Relaxed structures from a DFT study of interstitial Au in AlN (P63mc)

They can include metastable forms and reference structures, such as a clean host or a free molecule. Learned potentials proposed many of the starting structures, and made any amorphous part.

A periodic cell (Al32AuN32, charge +3, atomic moments summing to 1.6 μB), relaxed in r2SCAN:
65
Lattice="7.7677 2.6908 -4.9791 -1.5535 8.0724 -4.9791 7.7677 2.6908 4.9791" pbc="T T T"
N 7.774 9.88 -8.037
N 4.698 9.935 -7.554
Al 3.115 8.964 -7.407
Al 6.26 8.929 -7.303
N 7.792 6.351 -5.668
N 10.838 11.626 -5.667
N 9.364 8.961 -5.567
N 4.701 6.274 -5.547
N 3.103 8.957 -5.486
N 6.265 8.943 -5.426
Al 3.146 7.142 -4.984
Al 9.326 7.17 -4.974
Al 10.896 9.887 -4.973
Al 4.673 4.493 -4.948
Al 6.251 7.121 -4.949
Al 4.674 9.797 -4.94
Al 7.842 9.837 -4.949
Au 7.413 2.921 -4.116
N 1.612 4.519 -3.107
N 10.831 4.493 -3.083
N 3.121 7.131 -3.108
N 6.25 7.117 -3.07
N 9.318 7.153 -3.077
N 7.848 9.834 -3.087
N 10.905 9.903 -3.076
N 13.964 9.923 -3.083
N 4.704 4.475 -3.022
N 12.351 7.234 -3.043
N 4.668 9.806 -2.941
Al 0.029 3.755 -2.605
N 7.741 4.443 -2.564
Al 2.993 8.884 -2.603
Al 6.345 8.896 -2.612
Al 3.129 3.599 -2.48
Al 1.612 6.261 -2.469
Al 4.676 6.278 -2.48
Al 10.86 6.277 -2.453
Al 9.393 8.942 -2.507
Al 12.434 9.005 -2.454
Al 7.79 6.3 -2.425
Al 9.394 3.592 -2.32
Al 6.099 3.668 -2.081
Al 0.036 1.882 -0.942
Al 4.617 9.814 -0.934
N 13.934 6.321 -0.789
N 1.598 0.871 -0.68
N 6.273 8.967 -0.68
N 3.107 3.589 -0.588
N 4.673 6.3 -0.588
N 10.912 6.269 -0.568
N 9.393 8.944 -0.622
N 7.79 6.312 -0.503
N 9.384 3.579 -0.444
N 6.193 3.614 -0.184
Al 7.885 9.814 -0.076
Al 3.092 1.817 0.01
Al 7.846 4.529 0.036
Al 10.955 4.504 0.032
Al 6.2 7.202 0.01
Al 9.383 7.183 -0.004
Al 4.552 4.563 0.076
N 10.954 4.506 1.91
N 7.835 4.532 2.039
Al 6.162 3.631 2.076
Al 9.462 3.531 2.365

A periodic cell (Al32AuN32, charge +1), relaxed in r2SCAN:
65
Lattice="7.7677 2.6908 -4.9791 -1.5535 8.0724 -4.9791 7.7677 2.6908 4.9791" pbc="T T T"
N 8.016 9.839 -8.043
Au 5.96 9.858 -7.967
Al 7.236 8.255 -6.883
N 7.76 6.381 -5.661
N 4.669 6.303 -5.578
N 3.111 8.992 -5.588
N 9.295 8.96 -5.607
N 10.812 11.652 -5.643
N 6.316 8.909 -5.397
Al 12.318 12.625 -5.11
Al 4.642 4.517 -4.981
Al 7.75 4.522 -4.992
Al 3.135 7.206 -5.009
Al 9.352 7.179 -4.963
Al 4.689 9.87 -5.023
Al 10.877 9.903 -4.974
Al 7.811 9.936 -4.881
Al 6.167 7.118 -4.845
N 5.603 2.131 -3.294
N 1.524 4.505 -3.053
N 10.874 4.53 -3.1
N 4.565 4.638 -3.082
N 7.754 4.583 -3.099
N 3.2 7.247 -3.122
N 9.338 7.2 -3.082
N 12.415 7.206 -3.084
N 14.109 9.743 -3.06
N 4.663 9.88 -3.106
N 10.892 9.9 -3.083
N 6.243 7.18 -3.006
N 7.813 9.859 -3.023
Al 3.113 3.592 -2.492
Al 9.347 3.632 -2.494
Al 6.093 3.762 -2.494
Al 1.791 6.3 -2.521
Al 10.884 6.305 -2.485
Al 3.098 9.012 -2.539
Al 6.22 8.987 -2.507
Al 9.365 8.971 -2.474
Al 12.472 9.003 -2.489
Al 10.743 11.685 -2.491
Al 7.803 6.327 -2.447
Al 4.682 6.359 -2.434
N 13.973 6.359 -0.656
N 1.541 0.916 -0.559
N 3.112 3.606 -0.601
N 6.193 3.613 -0.609
N 9.32 3.592 -0.611
N 4.658 6.312 -0.551
N 7.788 6.288 -0.561
N 10.874 6.293 -0.582
N 6.193 8.984 -0.616
N 9.355 8.976 -0.587
Al 3.111 1.821 -0.004
Al 4.65 4.509 0.014
Al 7.765 4.469 -0.05
Al 10.856 4.505 0.005
Al 6.231 7.204 0.027
Al 9.332 7.192 0.003
Al 7.79 9.861 -0.034
N 7.773 4.351 1.836
N 10.74 4.502 1.902
Al 6.184 3.594 2.445
Al 7.848 6.054 2.376
Al 9.297 3.549 2.526

A periodic cell (Al32AuN32, charge -1), relaxed in r2SCAN:
65
Lattice="7.7677 2.6908 -4.9791 -1.5535 8.0724 -4.9791 7.7677 2.6908 4.9791" pbc="T T T"
Au 6.397 10.115 -8.863
Al 3.07 8.966 -7.326
N 4.654 9.843 -7.213
N 7.813 9.805 -7.147
Al 6.194 8.793 -6.984
N 4.611 6.282 -5.57
N 7.795 6.258 -5.572
N 10.896 11.698 -5.639
Al 12.553 12.593 -5.595
N 2.969 8.915 -5.431
N 9.479 8.917 -5.382
N 6.209 8.873 -5.119
Al 4.553 9.926 -5.141
Al 7.86 9.9 -5.121
Al 7.761 4.408 -5.006
Al 6.212 6.993 -4.934
Al 3.04 7.145 -4.949
Al 9.339 7.128 -4.937
Al 10.955 9.94 -4.945
N 4.555 9.945 -3.161
N 1.579 4.507 -3.058
N 4.679 4.464 -3.074
N 10.792 4.479 -3.06
N 6.206 6.993 -3.138
N 3.095 7.136 -3.053
N 9.308 7.15 -3.066
N 12.337 7.229 -3.096
N 7.832 9.92 -3.069
N 10.924 9.937 -3.067
N 7.77 4.525 -3.008
Al 6.165 8.895 -3.033
N 13.982 9.881 -3.011
Al 3.06 8.966 -2.589
Al 9.399 8.957 -2.621
Al 0.019 3.606 -2.477
Al 3.134 3.591 -2.473
Al 4.672 6.263 -2.458
Al 10.85 6.278 -2.472
Al 12.416 8.985 -2.476
Al 6.214 3.628 -2.355
Al 7.757 6.307 -2.443
Al 9.311 3.622 -2.304
Al 1.626 6.236 -2.315
N 6.162 8.769 -1.188
N 1.56 1.013 -0.827
N 13.917 6.396 -0.772
Al 7.675 9.863 -0.849
N 9.319 8.964 -0.697
N 3.123 3.578 -0.581
N 4.681 6.319 -0.568
N 10.866 6.319 -0.584
N 7.771 6.357 -0.556
N 6.2 3.738 -0.469
N 9.34 3.726 -0.414
Al 3.018 1.781 0.011
Al 4.614 4.552 0.022
Al 7.753 4.597 0.03
Al 10.955 4.552 0.013
Al 9.315 7.23 0.007
Al 12.421 7.18 -0.009
Al 6.22 7.29 -0.037
N 10.966 4.532 1.875
N 7.747 4.56 1.869
Al 6.168 3.678 2.335
Al 9.343 3.704 2.289

A periodic cell (Al32AuN32, charge -3), relaxed in r2SCAN:
65
Lattice="7.7677 2.6908 -4.9791 -1.5535 8.0724 -4.9791 7.7677 2.6908 4.9791" pbc="T T T"
Au 6.653 10.129 -8.907
Al 3.123 8.978 -7.359
N 4.672 9.898 -7.13
Al 6.179 8.818 -7.022
N 7.844 9.737 -7.031
N 10.79 11.69 -5.752
N 4.605 6.242 -5.54
N 7.815 6.204 -5.529
N 2.957 8.896 -5.452
Al 12.544 12.41 -5.355
N 9.547 8.905 -5.317
Al 4.541 9.946 -5.17
N 6.204 8.857 -5.124
Al 7.875 9.882 -5.125
Al 7.794 4.315 -4.972
Al 6.22 6.982 -4.957
Al 3.029 7.13 -4.969
Al 9.344 7.107 -4.919
Al 11.036 10.011 -4.914
N 6.185 7.007 -3.158
N 4.522 9.943 -3.244
N 4.669 4.465 -3.068
N 10.769 4.493 -3.092
N 3.081 7.121 -3.074
N 9.289 7.137 -3.053
N 12.338 7.212 -3.067
Al 6.141 8.919 -3.103
N 7.87 9.94 -3.127
N 1.581 4.492 -3.036
N 10.948 9.925 -3.034
N 7.722 4.567 -2.941
N 13.997 9.824 -2.878
Al 9.419 8.95 -2.668
Al 3.044 8.974 -2.641
Al 3.144 3.578 -2.471
Al 4.672 6.271 -2.459
Al 10.832 6.272 -2.472
Al 0.025 3.57 -2.429
Al 9.285 3.584 -2.36
Al 7.709 6.344 -2.394
Al 12.426 8.961 -2.435
Al 6.211 3.653 -2.327
Al 1.658 6.217 -2.254
N 6.199 8.853 -1.294
N 1.585 1.078 -0.97
Al 7.699 9.923 -0.993
N 13.909 6.285 -0.7
N 9.322 8.965 -0.746
N 3.134 3.576 -0.578
N 4.692 6.323 -0.583
N 10.834 6.331 -0.587
N 6.173 3.779 -0.454
N 7.706 6.435 -0.504
N 9.293 3.743 -0.423
Al 3.005 1.763 -0.02
Al 4.611 4.577 0.042
Al 7.705 4.648 0.023
Al 10.925 4.552 -0.048
Al 12.421 7.143 0.006
Al 9.28 7.256 0.015
Al 6.115 7.486 0.053
N 11.015 4.539 1.813
N 7.718 4.543 1.863
Al 9.361 3.731 2.173
Al 6.168 3.614 2.392

A periodic cell (Al32AuN32, charge -3, atomic moments summing to 1 μB), relaxed in r2SCAN:
65
Lattice="7.7677 2.6908 -4.9791 -1.5535 8.0724 -4.9791 7.7677 2.6908 4.9791" pbc="T T T"
N 7.979 9.815 -7.99
Au 4.735 9.85 -7.947
Al 6.58 8.788 -7.259
N 10.841 11.542 -5.795
N 4.723 6.252 -5.534
N 7.862 6.252 -5.537
N 9.416 8.944 -5.537
N 3.047 8.885 -5.413
N 6.4 8.891 -5.396
Al 12.282 12.671 -5.283
Al 4.719 9.863 -5.208
Al 9.409 7.154 -4.99
Al 4.739 4.352 -4.873
Al 7.773 4.46 -4.927
Al -0.022 7.147 -4.899
Al 3.155 7.093 -4.937
Al 6.284 7.105 -4.91
Al 7.889 9.884 -4.91
Al 10.924 9.918 -4.927
N 4.68 9.885 -3.174
N 1.708 4.425 -3.053
N 10.86 4.525 -3.098
N 3.177 7.177 -3.093
N 9.353 7.187 -3.104
N 12.411 7.213 -3.098
N 7.871 4.615 -3.026
N 6.285 7.208 -3.035
N 7.8 9.834 -3.035
N 10.839 9.757 -3.026
N 14.157 9.754 -3.011
N 4.746 4.792 -2.897
Al 3.405 3.445 -2.609
Al 3.098 8.976 -2.645
Al 6.226 8.992 -2.552
Al 10.89 6.3 -2.487
Al 0.166 3.505 -2.448
Al 9.367 3.57 -2.443
Al 1.735 6.22 -2.448
Al 7.839 6.362 -2.437
Al 4.714 6.47 -2.363
Al 9.31 8.911 -2.438
Al 12.491 8.983 -2.443
Al 6.275 3.972 -2.303
Al 10.598 11.46 -2.304
N 14.093 6.411 -0.816
N 10.826 6.336 -0.657
N 6.239 8.984 -0.672
N 3.196 3.565 -0.613
N 9.401 3.591 -0.555
N 7.803 6.327 -0.551
N 9.322 8.96 -0.552
N 1.532 0.854 -0.478
N 4.712 6.363 -0.479
N 6.282 3.727 -0.433
Al 3.086 1.797 0.015
Al 4.672 4.545 0.015
Al 7.888 4.529 0.043
Al 9.368 7.178 0.04
Al 11.054 4.528 0.106
Al 6.253 7.253 0.079
N 12.482 5.379 0.913
N 7.827 4.468 1.887
N 10.676 4.301 2.082
Al 6.228 3.638 2.334
Al 9.207 3.49 2.617

A periodic cell (Al32AuN32, charge -2, atomic moments summing to 0.4 μB), relaxed in r2SCAN:
65
Lattice="7.7677 2.6908 -4.9791 -1.5535 8.0724 -4.9791 7.7677 2.6908 4.9791" pbc="T T T"
Au 6.564 10.129 -8.887
Al 3.098 8.975 -7.342
N 4.667 9.874 -7.173
N 7.84 9.767 -7.069
Al 6.191 8.811 -7.002
N 10.827 11.693 -5.704
N 7.804 6.227 -5.551
N 4.612 6.262 -5.559
N 2.96 8.903 -5.443
Al 12.544 12.49 -5.448
N 9.518 8.907 -5.343
Al 4.547 9.936 -5.167
N 6.209 8.863 -5.122
Al 7.87 9.889 -5.121
Al 7.769 4.359 -4.991
Al 3.037 7.135 -4.962
Al 6.216 6.988 -4.944
Al 9.341 7.114 -4.927
Al 10.994 9.977 -4.932
N 4.536 9.942 -3.219
N 4.674 4.466 -3.072
N 10.775 4.482 -3.078
N 6.195 7.003 -3.148
N 3.087 7.128 -3.066
N 9.298 7.141 -3.058
N 12.338 7.22 -3.079
Al 6.151 8.911 -3.072
N 7.853 9.93 -3.099
N 10.938 9.936 -3.053
N 1.581 4.498 -3.047
N 7.743 4.549 -2.975
N 13.994 9.858 -2.949
Al 9.413 8.952 -2.651
Al 3.052 8.972 -2.619
Al 0.022 3.589 -2.454
Al 3.141 3.585 -2.472
Al 4.672 6.269 -2.46
Al 10.84 6.272 -2.472
Al 12.424 8.976 -2.46
Al 7.731 6.327 -2.415
Al 6.213 3.642 -2.341
Al 9.295 3.599 -2.326
Al 1.648 6.222 -2.279
N 6.184 8.816 -1.245
N 1.572 1.045 -0.895
Al 7.691 9.893 -0.928
N 13.908 6.325 -0.731
N 9.323 8.965 -0.727
N 3.129 3.577 -0.58
N 4.685 6.322 -0.577
N 10.847 6.326 -0.585
N 6.185 3.762 -0.462
N 7.732 6.403 -0.526
N 9.309 3.737 -0.414
Al 3.012 1.773 -0.005
Al 4.613 4.566 0.034
Al 7.724 4.627 0.03
Al 10.933 4.553 -0.018
Al 9.296 7.245 0.01
Al 12.42 7.161 -0.004
Al 6.162 7.395 0.009
N 10.989 4.535 1.845
N 7.729 4.55 1.871
Al 9.35 3.717 2.233
Al 6.166 3.636 2.367

A periodic cell (Al32AuN32, atomic moments summing to 0.7 μB), relaxed in r2SCAN:
65
Lattice="7.7677 2.6908 -4.9791 -1.5535 8.0724 -4.9791 7.7677 2.6908 4.9791" pbc="T T T"
Au 6.298 10.03 -8.97
Al 3.082 8.972 -7.338
N 4.676 9.844 -7.288
N 7.78 9.816 -7.251
Al 6.202 8.807 -6.992
Al 12.46 12.585 -5.789
N 10.854 11.674 -5.663
N 4.631 6.287 -5.56
N 7.787 6.271 -5.561
N 3.001 8.933 -5.424
N 9.444 8.933 -5.405
N 6.211 8.901 -5.112
Al 4.569 9.926 -5.098
Al 7.853 9.912 -5.113
Al 7.764 4.439 -4.999
Al 4.657 4.489 -4.978
Al 3.061 7.144 -4.952
Al 10.943 9.934 -4.951
Al 6.213 7.015 -4.908
Al 9.336 7.138 -4.942
N 1.578 4.505 -3.057
N 4.688 4.47 -3.066
N 10.78 4.482 -3.072
N 6.207 7.033 -3.095
N 3.09 7.127 -3.062
N 9.311 7.15 -3.07
N 12.34 7.233 -3.088
N 10.927 9.938 -3.071
N 7.761 4.509 -3.021
Al 6.197 8.907 -2.99
N 4.571 9.934 -3.038
N 7.835 9.924 -3.02
N 13.987 9.884 -3.008
Al 3.007 8.937 -2.605
Al 9.421 8.947 -2.62
Al 0.023 3.617 -2.469
Al 3.138 3.6 -2.475
Al 4.664 6.261 -2.455
Al 10.851 6.276 -2.469
Al 12.42 8.993 -2.468
Al 7.767 6.296 -2.441
Al 6.214 3.626 -2.349
Al 9.294 3.614 -2.331
Al 1.605 6.239 -2.343
N 6.199 8.784 -1.077
Al 7.753 9.875 -0.889
N 1.56 1.003 -0.785
N 13.935 6.393 -0.75
N 9.348 8.957 -0.694
N 3.118 3.588 -0.584
N 4.675 6.314 -0.567
N 7.778 6.34 -0.557
N 10.873 6.313 -0.582
N 6.2 3.715 -0.446
N 9.336 3.708 -0.431
Al 3.03 1.798 0.011
Al 4.609 4.548 0.026
Al 10.943 4.545 0.013
Al 7.764 4.584 0.035
Al 6.222 7.237 -0.009
Al 9.323 7.221 0.012
N 10.965 4.532 1.882
N 7.76 4.565 1.879
Al 6.176 3.719 2.344
Al 9.349 3.719 2.316

A periodic cell (Al32AuN32, charge +2, atomic moments summing to 0.7 μB), relaxed in r2SCAN:
65
Lattice="7.7677 2.6908 -4.9791 -1.5535 8.0724 -4.9791 7.7677 2.6908 4.9791" pbc="T T T"
N 7.811 9.858 -8.021
N 4.706 9.953 -7.474
Al 3.128 8.971 -7.394
Al 6.281 8.967 -7.329
N 7.796 6.334 -5.684
N 10.864 11.632 -5.668
N 9.389 8.943 -5.559
N 4.694 6.276 -5.549
N 3.101 8.947 -5.476
N 6.292 8.927 -5.434
Al 4.682 4.487 -4.977
Al 3.131 7.137 -4.974
Al 6.261 7.111 -4.962
Al 9.324 7.155 -4.973
Al 4.691 9.779 -4.962
Al 7.863 9.82 -4.952
Al 10.906 9.891 -4.972
Au 7.142 3.15 -4.082
N 1.622 4.514 -3.102
N 10.826 4.484 -3.081
N 3.131 7.128 -3.101
N 6.264 7.095 -3.084
N 9.31 7.146 -3.07
N 12.327 7.247 -3.052
N 7.855 9.825 -3.098
N 10.903 9.909 -3.07
N 13.963 9.934 -3.084
N 4.696 4.478 -3.016
N 4.682 9.783 -2.965
Al 3.007 8.886 -2.606
Al 6.36 8.876 -2.613
Al 3.128 3.593 -2.483
Al 1.611 6.262 -2.469
Al 4.682 6.279 -2.486
Al 10.856 6.271 -2.455
Al 9.384 8.944 -2.487
Al 12.435 9.01 -2.456
N 7.743 4.421 -2.436
Al 7.791 6.277 -2.403
Al 9.38 3.551 -2.329
Al 6.074 3.68 -2.002
Al 0.054 1.857 -0.983
N 13.905 6.331 -0.929
Al 4.661 9.814 -0.947
N 1.613 0.871 -0.708
N 6.285 8.949 -0.703
N 3.11 3.578 -0.589
N 4.683 6.299 -0.591
N 10.906 6.272 -0.568
N 9.361 8.963 -0.602
N 7.796 6.324 -0.484
N 9.422 3.555 -0.435
N 6.181 3.613 -0.127
Al 3.084 1.8 0.006
Al 7.869 4.518 -0.011
Al 10.971 4.499 0.024
Al 6.207 7.215 0.005
Al 9.38 7.198 0.005
Al 7.815 9.852 -0.022
Al 4.531 4.572 0.089
N 10.976 4.506 1.901
Al 6.159 3.628 2.036
N 7.855 4.53 2.004
Al 9.48 3.526 2.351
Al 7.799 6.438 2.354

A periodic cell (Al32AuN32, charge +4, atomic moments summing to 0.8 μB), relaxed in r2SCAN:
65
Lattice="7.7677 2.6908 -4.9791 -1.5535 8.0724 -4.9791 7.7677 2.6908 4.9791" pbc="T T T"
N 7.698 9.923 -8.061
N 4.704 9.941 -7.582
Al 3.111 8.963 -7.429
Al 6.231 8.9 -7.27
N 7.788 6.354 -5.664
N 10.832 11.628 -5.666
N 9.346 8.971 -5.583
N 4.713 6.259 -5.542
N 3.101 8.958 -5.502
N 6.261 8.938 -5.408
Al 3.161 7.138 -4.992
Al 9.319 7.173 -4.975
Al 4.668 9.782 -4.956
Al 10.89 9.893 -4.975
Al 4.672 4.493 -4.893
Al 6.25 7.112 -4.934
Al 7.837 9.842 -4.938
Au 7.565 2.82 -4.114
N 1.594 4.526 -3.115
N 10.831 4.498 -3.083
N 3.105 7.142 -3.116
N 6.239 7.127 -3.056
N 9.324 7.149 -3.081
N 7.851 9.834 -3.073
N 10.911 9.899 -3.082
N 13.963 9.921 -3.082
N 4.686 4.485 -2.986
N 12.371 7.225 -3.041
N 4.66 9.827 -2.927
Al 0.021 3.758 -2.594
N 7.734 4.427 -2.612
Al 2.984 8.889 -2.596
Al 6.338 8.907 -2.62
Al 3.114 3.604 -2.47
Al 1.609 6.262 -2.479
Al 4.663 6.287 -2.47
Al 7.788 6.298 -2.451
Al 10.873 6.281 -2.451
Al 9.408 8.934 -2.525
Al 12.439 8.993 -2.45
Al 9.402 3.631 -2.293
Al 6.098 3.668 -2.102
Al 0.014 1.889 -0.938
Al 4.596 9.831 -0.941
N 1.58 0.867 -0.669
N 6.266 8.991 -0.665
N 3.094 3.591 -0.585
N 4.666 6.313 -0.584
N 10.931 6.267 -0.563
N 9.425 8.925 -0.641
N 7.788 6.312 -0.523
N 14.003 6.283 -0.542
N 9.384 3.586 -0.431
N 6.197 3.614 -0.18
Al 7.933 9.791 -0.156
Al 3.089 1.823 0.012
Al 7.858 4.544 0.026
Al 10.96 4.508 0.043
Al 6.194 7.202 0.014
Al 9.394 7.171 -0.012
Al 4.527 4.578 0.06
Al 6.173 3.628 1.888
N 10.942 4.511 1.921
N 7.816 4.528 2.053
Al 9.451 3.535 2.359

A periodic cell (Al32AuN32, charge +5), relaxed in r2SCAN:
65
Lattice="7.7677 2.6908 -4.9791 -1.5535 8.0724 -4.9791 7.7677 2.6908 4.9791" pbc="T T T"
N 7.715 9.913 -8.06
N 4.759 9.975 -7.686
Al 3.124 8.968 -7.463
Al 6.25 8.893 -7.264
N 7.782 6.371 -5.66
N 10.814 11.625 -5.66
N 9.341 8.974 -5.581
N 4.725 6.255 -5.54
N 3.112 8.972 -5.535
N 6.248 8.951 -5.408
Al 3.177 7.14 -5.006
Al 9.319 7.176 -4.975
Al 10.888 9.891 -4.975
Al 4.669 4.496 -4.88
Al 6.245 7.127 -4.928
Al 4.663 9.783 -4.923
Al 7.831 9.845 -4.933
Au 7.612 2.796 -4.137
N 1.596 4.522 -3.129
N 10.836 4.493 -3.083
N 3.109 7.143 -3.129
N 9.327 7.143 -3.085
N 7.846 9.836 -3.057
N 10.919 9.901 -3.085
N 13.968 9.92 -3.081
N 4.686 4.485 -2.978
N 6.239 7.142 -3.038
N 12.367 7.227 -3.042
N 4.653 9.829 -2.912
N 7.736 4.368 -2.708
Al 0.026 3.774 -2.588
Al 2.972 8.876 -2.589
Al 6.332 8.922 -2.609
Al 3.111 3.604 -2.468
Al 1.628 6.251 -2.477
Al 4.662 6.29 -2.468
Al 7.791 6.287 -2.483
Al 9.414 8.931 -2.535
Al 10.876 6.278 -2.449
Al 12.443 8.992 -2.449
Al 9.419 3.618 -2.286
Al 6.095 3.672 -2.1
Al -0.022 1.918 -0.945
Al 4.555 9.846 -0.945
N 9.448 8.912 -0.655
N 1.516 0.856 -0.592
N 3.088 3.591 -0.586
N 4.662 6.317 -0.586
N 7.782 6.296 -0.553
N 10.94 6.259 -0.561
N 6.244 9.047 -0.592
N 14.005 6.28 -0.531
N 9.367 3.591 -0.431
N 6.201 3.611 -0.186
Al 7.98 9.76 -0.139
Al 3.094 1.834 0.022
Al 6.187 7.192 0.023
Al 9.4 7.156 -0.027
Al 7.855 4.547 0.057
Al 10.944 4.506 0.05
Al 4.524 4.579 0.059
Al 6.163 3.633 1.889
N 10.928 4.503 1.94
N 7.81 4.532 2.067
Al 9.434 3.532 2.371

A periodic cell (Al32AuN32, charge +3, atomic moments summing to 1.6 μB), relaxed in r2SCAN:
65
Lattice="7.7677 2.6908 -4.9791 -1.5535 8.0724 -4.9791 7.7677 2.6908 4.9791" pbc="T T T"
N 7.786 9.832 -8.163
N 4.665 9.867 -8.058
Al 3.155 8.929 -7.456
Al 6.182 8.873 -7.538
N 4.692 6.294 -5.558
N 3.205 8.948 -5.584
N 10.863 11.666 -5.554
N 7.79 6.336 -5.523
N 6.286 9.006 -5.539
N 9.331 8.982 -5.528
Al 7.684 4.531 -5.187
Al 4.637 4.507 -4.984
Al 10.894 9.875 -4.966
Al 12.414 12.548 -4.972
Al 3.147 7.175 -4.942
Al 6.227 7.164 -4.935
Al 9.362 7.186 -4.943
Al 4.686 9.855 -4.92
Al 7.87 9.756 -4.697
Al 9.475 3.668 -3.546
N 7.75 4.511 -3.182
N 10.996 4.541 -3.214
N 1.542 4.505 -3.055
N 4.625 4.529 -3.097
N 3.114 7.196 -3.053
N 6.229 7.171 -3.055
N 9.348 7.155 -3.053
N 12.44 7.176 -3.064
N 13.989 9.824 -3.078
N 10.896 9.854 -3.072
N 4.69 9.864 -3.048
N 7.801 9.805 -2.834
Al 6.1 3.607 -2.562
Al 3.1 3.652 -2.483
Al 1.589 6.293 -2.456
Al 4.661 6.301 -2.473
Al 7.793 6.299 -2.457
Al 10.896 6.264 -2.482
Al 3.118 8.975 -2.476
Al 12.44 8.954 -2.471
Al 0.012 3.654 -2.418
Al 6.186 8.931 -2.429
Al 9.413 8.916 -2.424
Au 8.361 3.037 -1.634
N 6.258 3.609 -0.559
N 3.153 3.663 -0.613
N 4.672 6.296 -0.585
N 7.78 6.269 -0.55
N 10.879 6.256 -0.579
N 13.936 6.257 -0.56
N 6.182 8.943 -0.554
N 1.608 0.92 -0.465
N 9.392 8.936 -0.549
Al 3.307 1.899 -0.166
Al 7.786 9.761 -0.21
Al 4.665 4.546 0.031
Al 6.209 7.159 0.008
Al 9.344 7.157 0.032
N 9.347 3.6 0.113
Al 10.96 4.528 0.106
Al 7.716 4.61 0.278
N 10.927 4.514 2.031
N 7.74 4.515 2.142
Al 6.167 3.561 2.542
Al 9.354 3.592 2.482

A periodic cell (Al32AuN32, charge +2, atomic moments summing to 0.8 μB), relaxed in r2SCAN:
65
Lattice="7.7677 2.6908 -4.9791 -1.5535 8.0724 -4.9791 7.7677 2.6908 4.9791" pbc="T T T"
N 4.622 9.88 -8.069
N 7.674 9.918 -7.828
Al 6.112 8.939 -7.449
N 7.68 6.25 -5.584
N 4.6 6.288 -5.59
N 3.065 8.922 -5.584
N 6.119 8.935 -5.585
N 10.863 11.764 -5.623
N 9.342 8.983 -5.55
Al 9.295 7.058 -5.284
Al 7.64 9.909 -5.251
Al 11.047 9.98 -5.271
Al 7.711 4.491 -4.98
Al 6.163 7.166 -4.992
Al 4.601 9.872 -5.007
Al 12.384 12.616 -4.976
N 1.552 6.257 -4.77
Al 3.156 7.207 -4.846
Al -0.149 7.299 -4.701
Al 9.469 9.017 -3.693
N 7.707 9.869 -3.281
N 10.975 9.93 -3.322
N 9.309 7.168 -3.239
N 4.641 4.476 -3.108
N 7.737 4.504 -3.087
N 10.831 4.512 -3.091
N 6.204 7.183 -3.104
N 12.401 7.194 -3.083
N 4.617 9.901 -3.118
N 13.971 9.867 -3.092
N 1.542 4.384 -2.865
N 3.163 7.228 -2.924
Al 1.551 6.273 -2.64
Al 6.116 8.972 -2.56
Al 3.157 3.529 -2.47
Al 6.195 3.591 -2.497
Al 4.706 6.244 -2.506
Al 7.743 6.284 -2.515
Al 10.859 6.309 -2.496
Al 12.395 8.985 -2.526
Al 3.078 9.052 -2.507
Al 10.854 11.629 -2.523
Al 9.286 3.679 -2.444
Au 8.614 8.844 -1.642
N 1.509 0.89 -0.577
N 3.149 3.542 -0.591
N 6.197 3.581 -0.607
N 9.295 3.652 -0.579
N 4.742 6.245 -0.641
N 7.785 6.287 -0.578
N 10.827 6.298 -0.584
N 13.947 6.302 -0.603
N 6.192 9.003 -0.577
Al 3.086 1.767 -0.002
Al 4.666 4.48 0.003
Al 7.723 4.485 0.004
Al 10.858 4.5 0.005
Al 6.229 7.176 0.003
Al 12.391 7.186 -0.023
Al 9.322 7.053 0.215
N 7.734 4.463 1.893
N 10.859 4.452 1.896
Al 6.178 3.599 2.484
Al 9.294 3.59 2.467
Al 7.691 6.227 2.503

A periodic cell (Al32AuN32, charge +2, atomic moments summing to 0.8 μB), relaxed in r2SCAN:
65
Lattice="7.7677 2.6908 -4.9791 -1.5535 8.0724 -4.9791 7.7677 2.6908 4.9791" pbc="T T T"
N 4.579 9.917 -7.81
N 7.859 9.913 -7.8
Al 6.217 8.964 -7.584
Al 3.031 8.949 -7.391
N 4.575 6.23 -5.58
N 7.861 6.218 -5.575
N 6.215 8.939 -5.51
N 3.057 8.956 -5.518
N 9.389 8.952 -5.52
N 10.878 11.696 -5.514
Al 6.219 6.953 -5.242
Al 7.859 9.937 -5.216
Al 4.573 9.955 -5.217
Al 4.609 4.488 -4.931
Al 7.787 4.468 -4.928
Al 3.107 7.176 -4.932
Al 9.344 7.167 -4.927
Al 10.9 9.894 -4.937
Al 0.146 7.241 -4.701
Al 12.275 12.638 -4.708
Al 6.21 8.788 -3.66
N 6.222 7.033 -3.288
N 4.664 9.889 -3.203
N 7.759 9.876 -3.193
N 1.565 4.498 -3.062
N 12.403 7.175 -3.071
N 4.642 4.503 -3.043
N 7.781 4.487 -3.044
N 10.899 4.511 -3.04
N 3.14 7.197 -3.038
N 9.31 7.184 -3.034
N 10.842 9.88 -3.048
N 13.978 9.776 -2.867
Al 0.068 3.555 -2.459
Al 3.111 3.597 -2.453
Al 4.691 6.3 -2.48
Al 7.753 6.293 -2.481
Al 12.355 8.935 -2.461
Al 3.117 8.979 -2.454
Al 9.3 8.962 -2.452
Al 6.204 3.68 -2.436
Al 9.344 3.672 -2.426
Al 1.645 6.253 -2.416
Al 10.867 6.293 -2.448
Au 6.19 9.613 -1.591
N 3.12 3.6 -0.562
N 6.212 3.681 -0.567
N 9.318 3.667 -0.558
N 4.691 6.328 -0.56
N 7.738 6.321 -0.561
N 10.852 6.291 -0.558
N 1.577 0.878 -0.529
N 13.957 6.29 -0.532
N 9.3 8.996 -0.536
Al 4.643 4.522 0.02
Al 7.766 4.525 0.033
Al 10.862 4.524 0.04
Al 9.31 7.193 0.022
Al 3.107 1.83 0.052
Al 6.217 7.095 0.192
N 6.216 8.964 0.272
N 7.771 4.48 1.921
N 10.861 4.497 1.933
Al 6.191 3.641 2.49
Al 9.326 3.618 2.503
